Orthorhombic In4Ga4Se6TeS from first principles

In4Ga4Se6TeS was modelled from In2Ga2Se3Te (Fmm2; itself made from InGaSe2 by substitution) by replacing 50% of the Te by S in an ordered pattern.

The geometry is from PBEsol (VASP, 450 eV cutoff) under symmetry constraints. Values from the machine-learned potential MACE-MPA-0 follow a separate relaxation.

Computing times, on virtual CPUs of a shared server
Method | k-points | One run
PBEsol (VASP) | 5×4×4 | not given
SCAN (GPAW) | 5×4×4 | 5.5 min on 8 CPUs
MACE-MPA-0 | n/a | under 1 s on 1 CPU
One run is the wall time to compute the 16-atom cell from scratch, at fixed geometry with those k-points, plus any analysis of its bands, orbitals and charges, which differs between methods.

A machine-learned potential finds that this structure, once disturbed, distorts and gains at least 16 meV per atom. The density of states is a broadened average over interpolated bands, and can be 20% or more from the value at the Fermi level itself. The formation energy's elemental references include the S8 molecule.

Formation energy (eV/atom): PBEsol gives −0.444, MACE-MPA-0 gives −0.481
Volume per atom (Å³): PBEsol gives 24.79, MACE-MPA-0 gives 27.65
Density of states within 0.4 eV of E_F (states/eV per atom): PBEsol gives 0.07

It has no band gap in PBEsol.

At 0 K, MACE-MPA-0 finds it unstable, with imaginary vibration at the zone centre (down to 45i cm⁻¹).

Orthorhombic, Amm2 (No. 38), with a = 6.296 Å, b = 11.216 Å, c = 11.234 Å
Ga 4c (0.253, 0, 0.0021), 4c (0.255, 0, 0.4970)
Se 4e (1/2, 0.1679, 0.4961), 4d (0, 0.1653, 0.0033), 2b (1/2, 0, 0.8350), 2a (0, 0, 0.3327)
In 8f (0.254, 0.2432, 0.2496)
S 2b (1/2, 0, 0.1546)
Te 2a (0, 0, 0.6823)